Relaxed structures: Ga7P4As3

In Ga7P4As3, one Ga atom in 14 (site 7 of 7) was replaced by Mg, Si or Hg. All runs used one cell of 28 atoms, in which the atoms and the lattice relaxed.

Ga7P4As3 (Cm), relaxed in r2SCAN:
{"group": "Cm", "cell": {"a": 17.071, "b": 3.921, "c": 9.597, "beta": 111.98}, "sites": [["As", "2a", 0.1457, 0, 0.1795], ["As", "2a", 0.4271, 0, 0.0391], ["As", "2a", 0.4983, 0.5, 0.746], ["Ga", "2a", 0.0004, 0, 0.0006], ["Ga", "2a", 0.0737, 0.5, 0.7126], ["Ga", "2a", 0.1425, 0, 0.4323], ["Ga", "2a", 0.2191, 0.5, 0.1398], ["Ga", "2a", 0.2829, 0, 0.8524], ["Ga", "2a", 0.3517, 0.5, 0.5664], ["Ga", "2a", 0.4297, 0, 0.2958], ["P", "2a", 0.0725, 0.5, 0.4656], ["P", "2a", 0.2144, 0.5, 0.8895], ["P", "2a", 0.2837, 0, 0.6061], ["P", "2a", 0.3581, 0.5, 0.3242]]}

Ga7P4As3 (Cm), relaxed in PBEsol:
{"group": "Cm", "cell": {"a": 17.032, "b": 3.914, "c": 9.577, "beta": 111.97}, "sites": [["As", "2a", 0.1459, 0, 0.1796], ["As", "2a", 0.4271, 0, 0.0395], ["As", "2a", 0.4981, 0.5, 0.7456], ["Ga", "2a", 0.0004, 0, 0.0006], ["Ga", "2a", 0.0737, 0.5, 0.7125], ["Ga", "2a", 0.1425, 0, 0.4324], ["Ga", "2a", 0.2194, 0.5, 0.1396], ["Ga", "2a", 0.2828, 0, 0.8523], ["Ga", "2a", 0.3514, 0.5, 0.5661], ["Ga", "2a", 0.4298, 0, 0.2965], ["P", "2a", 0.0726, 0.5, 0.4656], ["P", "2a", 0.2145, 0.5, 0.8893], ["P", "2a", 0.2837, 0, 0.6061], ["P", "2a", 0.3582, 0.5, 0.3243]]}

Ga7P4As3 (Cm), relaxed in HSE06:
{"group": "Cm", "cell": {"a": 17.127, "b": 3.929, "c": 9.625, "beta": 112.0}, "sites": [["As", "2a", 0.0017, 0, 0.2541], ["As", "2a", 0.0729, 0.5, 0.9609], ["As", "2a", 0.3543, 0.5, 0.8204], ["Ga", "2a", 0.0703, 0.5, 0.7041], ["Ga", "2a", 0.1483, 0, 0.4336], ["Ga", "2a", 0.2171, 0.5, 0.1476], ["Ga", "2a", 0.2809, 0, 0.8602], ["Ga", "2a", 0.3575, 0.5, 0.5677], ["Ga", "2a", 0.4263, 0, 0.2874], ["Ga", "2a", 0.4996, 0.5, 0.9994], ["P", "2a", 0.1419, 0, 0.6758], ["P", "2a", 0.2163, 0.5, 0.394], ["P", "2a", 0.2855, 0, 0.1105], ["P", "2a", 0.4275, 0, 0.5344]]}

Mg substituting for Ga (site 7 of 7) in Ga7P4As3 (Cm), 1 in 14, relaxed in r2SCAN:
28
Lattice="0.0009 -7.8126 0.0019 8.6212 -1.9542 -0.0006 -3.6315 3.9046 8.9499" pbc="T T T"
P 4.609 -7.885 0.971
P 4.601 -3.837 0.961
Mg 3.197 -5.862 1.344
Ga 3.231 -1.955 1.321
As -0.875 -3.905 2.278
As -0.821 -0.003 2.296
Ga 6.319 -3.881 2.543
Ga 6.324 -7.842 2.562
P 2.304 -1.958 3.53
P 2.261 -5.857 3.64
Ga 0.976 -3.911 3.923
Ga 1.003 0.001 3.938
P 5.434 -3.907 4.741
P 5.439 -0.003 4.768
Ga 4.108 -5.858 5.071
Ga 4.107 -1.958 5.064
P -0.036 -3.891 6.073
P -0.045 -0.017 6.066
Ga -1.405 -1.955 6.303
Ga -1.36 1.954 6.303
As 3.158 -5.875 7.321
As 3.109 -1.941 7.318
Ga 1.716 -3.932 7.694
Ga 1.69 0.022 7.684
As -2.292 -1.948 8.556
As -2.232 1.948 8.609
Ga 4.961 -5.854 8.941
Ga 4.939 -1.963 8.924

Mg substituting for Ga (site 7 of 7) in Ga7P4As3 (Cm), 1 in 14, relaxed in PBEsol:
28
Lattice="0.0014 -7.8009 0.0037 8.6036 -1.9518 -0.0013 -3.6255 3.8969 8.9235" pbc="T T T"
P 4.598 -7.874 0.97
P 4.588 -3.834 0.96
Mg 3.196 -5.856 1.346
Ga 3.228 -1.952 1.317
As -0.873 -3.9 2.275
As -0.814 -0.004 2.294
Ga 6.308 -3.875 2.534
Ga 6.315 -7.834 2.554
P 2.3 -1.958 3.518
P 2.254 -5.849 3.634
Ga 0.975 -3.903 3.915
Ga 1.007 -0.003 3.932
P 5.421 -3.902 4.726
P 5.426 -0.005 4.752
Ga 4.099 -1.957 5.05
Ga 4.106 -5.851 5.055
P -0.051 -0.019 6.047
P -0.039 -3.885 6.057
Ga -1.404 -1.954 6.282
Ga -1.358 1.95 6.28
As 3.148 -5.868 7.297
As 3.094 -1.938 7.296
Ga 1.71 -3.93 7.671
Ga 1.68 0.023 7.66
As -2.289 -1.945 8.533
As -2.227 1.943 8.583
Ga 4.951 -5.849 8.915
Ga 4.926 -1.96 8.896

Mg substituting for Ga (site 7 of 7) in Ga7P4As3 (Cm), 1 in 14, relaxed in HSE06:
28
Lattice="0.005 -7.8671 0.0012 8.6113 -1.9723 -0.0049 -3.6332 3.9346 8.9704" pbc="T T T"
P 4.592 -7.936 0.969
P 4.581 -3.872 0.96
Mg 3.203 -5.907 1.349
Ga 3.239 -1.97 1.32
As -0.881 -3.931 2.28
As -0.831 -0.001 2.299
Ga 6.31 -3.914 2.542
Ga 6.319 -7.9 2.559
P 2.297 -1.972 3.531
P 2.254 -5.897 3.641
Ga 0.973 -3.938 3.928
Ga 0.999 0 3.942
P 5.424 -3.935 4.748
P 5.428 -0.005 4.773
Ga 4.104 -5.902 5.082
Ga 4.1 -1.973 5.076
P -0.034 -3.918 6.085
P -0.045 -0.014 6.079
Ga -1.399 -1.968 6.319
Ga -1.359 1.968 6.318
As 3.152 -5.914 7.335
As 3.101 -1.956 7.334
Ga 1.719 -3.961 7.714
Ga 1.693 0.022 7.705
As -2.294 -1.958 8.574
As -2.233 1.964 8.629
Ga 4.939 -1.976 8.943
Ga 4.964 -5.9 8.959

Si substituting for Ga (site 7 of 7) in Ga7P4As3 (Cm), 1 in 14, relaxed in r2SCAN:
28
Lattice="-0.0054 -7.9516 0.0025 8.4331 -1.982 0.0089 -3.5401 3.9704 8.8541" pbc="T T T"
Ga 0.022 -3.967 0.015
Ga 0.015 -0.006 0.003
P 4.347 -7.906 1.003
P 4.356 -4.017 1.009
Si 3.195 -5.957 1.308
Ga 3.154 -1.988 1.31
As 7.501 -1.984 2.244
As -0.895 -3.978 2.255
Ga 6.142 -7.929 2.562
Ga 6.149 -3.99 2.578
P 2.274 -5.965 3.412
P 2.239 -1.987 3.485
Ga 0.985 -3.966 3.806
Ga 0.965 -0.011 3.792
P 5.305 -3.973 4.776
P 5.299 0.001 4.751
Ga 4.025 -5.962 5.041
Ga 4.014 -1.985 5.035
P 0.006 -3.991 5.965
P 0.019 0.009 5.967
Ga -1.254 -1.988 6.226
Ga -1.293 1.983 6.229
As 3.04 -5.955 7.293
As 3.075 -2 7.288
Ga 1.675 -3.959 7.629
Ga 1.697 -0.018 7.636
As -2.173 1.984 8.507
As -2.116 -1.995 8.556

Si substituting for Ga (site 7 of 7) in Ga7P4As3 (Cm), 1 in 14, relaxed in PBEsol:
28
Lattice="-0.0059 -7.9399 0.0016 8.4187 -1.9786 0.014 -3.5282 3.9653 8.8323" pbc="T T T"
Ga 0.025 -3.962 0.014
Ga 0.016 -0.006 0.001
P 4.341 -7.895 1.005
P 4.35 -4.009 1.012
Si 3.187 -5.948 1.307
Ga 3.145 -1.985 1.311
As 7.487 -1.98 2.245
As -0.889 -3.973 2.252
Ga 6.133 -7.914 2.561
Ga 6.14 -3.986 2.577
P 2.27 -5.956 3.409
P 2.237 -1.983 3.481
Ga 0.991 -3.961 3.8
Ga 0.968 -0.009 3.782
P 5.291 0.002 4.746
P 5.296 -3.967 4.771
Ga 4.019 -5.952 5.031
Ga 4.012 -1.981 5.025
P 0.009 -3.985 5.951
P 0.023 0.01 5.953
Ga -1.244 -1.984 6.201
Ga -1.285 1.98 6.206
As 3.034 -5.945 7.281
As 3.073 -1.997 7.274
Ga 1.672 -3.95 7.615
Ga 1.696 -0.02 7.621
As -2.106 -1.991 8.528
As -2.161 1.982 8.482

Si substituting for Ga (site 7 of 7) in Ga7P4As3 (Cm), 1 in 14, relaxed in HSE06:
28
Lattice="-0.0035 -7.9291 0.0088 8.485 -1.9785 0.0134 -3.5596 3.953 8.873" pbc="T T T"
Ga 0.021 -3.956 0.019
Ga 0.012 -0.008 0.002
P 4.378 -7.885 1.015
P 4.382 -4.008 1.015
Si 3.209 -5.945 1.316
Ga 3.168 -1.982 1.319
As -0.896 -3.969 2.265
As 7.551 -1.981 2.254
Ga 6.179 -7.909 2.577
Ga 6.183 -3.983 2.584
P 2.294 -5.953 3.421
P 2.259 -1.984 3.5
Ga 0.989 -3.959 3.82
Ga 0.966 -0.013 3.801
P 5.345 -3.965 4.792
P 5.339 -0.005 4.766
Ga 4.051 -5.95 5.053
Ga 4.041 -1.984 5.053
P 0.015 -3.987 5.986
P 0.025 0.005 5.984
Ga -1.262 -1.987 6.245
Ga -1.302 1.972 6.245
As 3.066 -5.944 7.316
As 3.101 -2.001 7.31
Ga 1.686 -3.954 7.656
Ga 1.707 -0.024 7.657
As -2.18 1.972 8.53
As -2.124 -1.995 8.582

Hg substituting for Ga (site 7 of 7) in Ga7P4As3 (Cm), 1 in 14, relaxed in r2SCAN:
28
Lattice="0.0022 -7.8176 0.0046 8.6318 -1.9568 -0.0107 -3.6478 3.9046 8.9531" pbc="T T T"
P 4.622 -3.817 0.948
P 4.631 -7.915 0.959
Ga 3.206 -1.958 1.321
Hg 3.212 -5.868 1.354
As -0.887 -3.91 2.277
As -0.826 -0.003 2.297
Ga 6.335 -3.886 2.548
Ga 6.341 -7.851 2.565
P 2.302 -1.963 3.53
P 2.252 -5.863 3.659
Ga 0.962 -3.91 3.922
Ga 0.994 -0.008 3.938
P 5.433 -3.91 4.736
P 5.437 -0.007 4.758
Ga 4.119 -5.864 5.071
Ga 4.105 -1.961 5.066
P -0.044 -3.897 6.075
P -0.055 -0.017 6.065
Ga -1.406 -1.958 6.305
Ga -1.37 1.953 6.302
As 3.154 -5.879 7.314
As 3.099 -1.944 7.317
Ga 1.719 -3.937 7.68
Ga 1.692 0.022 7.669
As -2.337 -1.951 8.542
As -2.25 1.946 8.604
Ga 4.935 -1.957 8.924
Ga 4.958 1.945 8.939

Hg substituting for Ga (site 7 of 7) in Ga7P4As3 (Cm), 1 in 14, relaxed in PBEsol:
28
Lattice="0.0023 -7.7965 0.0057 8.6138 -1.9516 -0.0105 -3.6403 3.8929 8.9278" pbc="T T T"
P 4.604 -3.816 0.949
P 4.614 -7.886 0.961
Ga 3.204 -1.952 1.318
Hg 3.212 -5.854 1.351
As -0.883 -3.9 2.276
As -0.82 -0.004 2.295
Ga 6.32 -3.875 2.539
Ga 6.326 -7.832 2.558
P 2.3 -1.96 3.52
P 2.252 -5.847 3.639
Ga 0.965 -3.9 3.913
Ga 1 -0.01 3.931
P 5.421 -3.899 4.723
P 5.424 -0.008 4.743
Ga 4.112 -5.848 5.054
Ga 4.098 -1.957 5.053
P -0.057 -0.018 6.047
P -0.045 -3.887 6.058
Ga -1.404 -1.954 6.285
Ga -1.367 1.948 6.279
As 3.145 -5.864 7.292
As 3.088 -1.939 7.297
Ga 1.71 -3.928 7.662
Ga 1.681 0.023 7.651
As -2.322 -1.946 8.527
As -2.242 1.94 8.577
Ga 4.921 -1.952 8.899
Ga 4.946 1.938 8.914

Hg substituting for Ga (site 7 of 7) in Ga7P4As3 (Cm), 1 in 14, relaxed in HSE06:
28
Lattice="0.0048 -7.8789 0.0015 8.6147 -1.975 -0.0058 -3.6356 3.94 8.9738" pbc="T T T"
P 4.607 -7.969 0.965
P 4.595 -3.857 0.956
Hg 3.214 -5.918 1.35
Ga 3.223 -1.973 1.322
As -0.886 -3.938 2.28
As -0.834 -0.001 2.3
Ga 6.327 -7.91 2.566
Ga 6.32 -3.922 2.551
P 2.299 -1.976 3.534
P 2.251 -5.906 3.658
Ga 0.967 -3.938 3.925
Ga 0.996 -0.006 3.94
P 5.423 -3.94 4.751
P 5.428 -0.007 4.774
Ga 4.113 -5.911 5.086
Ga 4.1 -1.975 5.082
P -0.035 -3.926 6.088
P -0.047 -0.012 6.081
Ga -1.393 -1.972 6.316
Ga -1.361 1.972 6.319
As 3.15 -5.923 7.339
As 3.099 -1.96 7.34
Ga 1.725 -3.965 7.707
Ga 1.698 0.019 7.698
As -2.323 -1.961 8.562
As -2.235 1.967 8.628
Ga 4.94 -1.967 8.95
Ga 4.96 1.959 8.965
